Relaxed structures: Cd8SSe4Te3

In Cd8SSe4Te3, every Cd atom was replaced by Mg, Zn, Hg or Pb. Each began in the structure of Cd8SSe4Te3, and the atoms and the lattice relaxed within its symmetry.

Hg8SSe4Te3 (P3m1), held on the lattice of Cd8SSe4Te3, relaxed in PBE (VASP):
{"group": "P3m1", "cell": {"a": 4.473, "c": 29.246}, "sites": [["Hg", "1b", "1/3", "2/3", 0.2542], ["Hg", "1b", "1/3", "2/3", 0.5105], ["Hg", "1b", "1/3", "2/3", 0.7424], ["Hg", "1b", "1/3", "2/3", 0.9995], ["Hg", "1c", "2/3", "1/3", 0.1338], ["Hg", "1c", "2/3", "1/3", 0.3757], ["Hg", "1c", "2/3", "1/3", 0.6216], ["Hg", "1c", "2/3", "1/3", 0.8639], ["S", "1b", "1/3", "2/3", 0.5987], ["Se", "1b", "1/3", "2/3", 0.3463], ["Se", "1b", "1/3", "2/3", 0.835], ["Se", "1c", "2/3", "1/3", 0.2253], ["Se", "1c", "2/3", "1/3", 0.7142], ["Te", "1b", "1/3", "2/3", 0.0961], ["Te", "1c", "2/3", "1/3", 0.4729], ["Te", "1c", "2/3", "1/3", 0.9616]]}
